Crystal record: HgZn4SeTe4 (R3m)

The starting structure is that of ZnTe (F-43m), with 1/5 of the Te replaced by Se and 1/5 of the Zn replaced by Hg in one ordered arrangement.

Method
We optimised the atoms and lattice with plane-wave r2SCAN in our DFT code, keeping the symmetry. We then ran the hybrid HSE06 (VASP) on the result.

Computing times, on virtual CPUs of a shared AMD EPYC server
Method | k-points | One run
r2SCAN (our DFT code) | 7×7×7 | 2.8 min on 1 CPU
OFR2 (VASP) | 7×7×7 | not given
r2SCAN+SOC (our DFT code) | 7×7×7 | 2 min on 4 CPUs
HSE06 (VASP) | 4×4×4 | not given
HISS+SOC (our DFT code) | 4×4×4 | 3.3 min on 12 CPUs
One run is the wall time to compute the 10-atom cell from scratch, at fixed geometry with those k-points, plus any analysis of its bands, orbitals and charges, which differs between methods.

Spin-orbit coupling is left out of the properties listed below, though the crystal holds Hg and Te. For the thermal conductivity, force constants were fitted to randomly displaced supercells, with k-meshes of their own, for the phonons' Boltzmann equation with three-phonon, four-phonon and isotope scattering. The crystal is perfect, ordered and at its 0 K volume, and conduction and scattering by electrons are left out. With r2SCAN or PBEsol, half of about 90 measured crystals came within a fifth and nine in ten within a factor of 2, not counting the softest and most anharmonic, for which no value is given. Heat that tunnels between modes is added, by Wigner's formula. Where a gap was too narrow for Born charges, long-range dipole forces are left out, which in tests changed a value by up to about 10%. Where vibrations are sensitive to thermal motion, as here, PBEsol has typically come out a sixth too low. A random alloy can conduct several times less than an ordered one, and tens of times less if its masses differ widely.

Structure
The crystal is trigonal, R3m (No. 160, hexagonal axes), with a = 4.321 Å, c = 53.172 Å. Its sites are Zn 3a (0, 0, 0.1058), 3a (0, 0, 0.4980), 3a (0, 0, 0.8977), 3a (0, 0, 0.2975); Se 3a (0, 0, 0.4518); Te 3a (0, 0, 0.0562), 3a (0, 0, 0.8481), 3a (0, 0, 0.2478), 3a (0, 0, 0.6474); Hg 3a (0, 0, 0.6998).

Properties
Property | r2SCAN | HSE06
Band gap (eV) | 0.39 | 0.81
Formation energy (eV/atom) | −0.508 | n/a
Volume per atom (Å³) | 28.66 | n/a
Mean lattice thermal conductivity at 300 K (W/(m K)) | 1.84 | n/a

In r2SCAN the valence edge is mainly Te p. With a new fit of force constants to other supercells, with denser k-meshes, and a denser mesh of phonons, r2SCAN gives a mean lattice thermal conductivity at 300 K of 2.00 W/(m K). The machine-learned potential PET-OMAD-S+D3(BJ) disagrees on the formation energy, giving −0.282 eV/atom. Local-orbital LDA in the program CP2K disagrees on the band gap, giving 0.00 eV.

Stability
At 0 K, r2SCAN finds no imaginary vibration at the zone centre, though the machine-learned potential PET-OMAD-S+D3(BJ) finds a vibration that is very soft or unstable.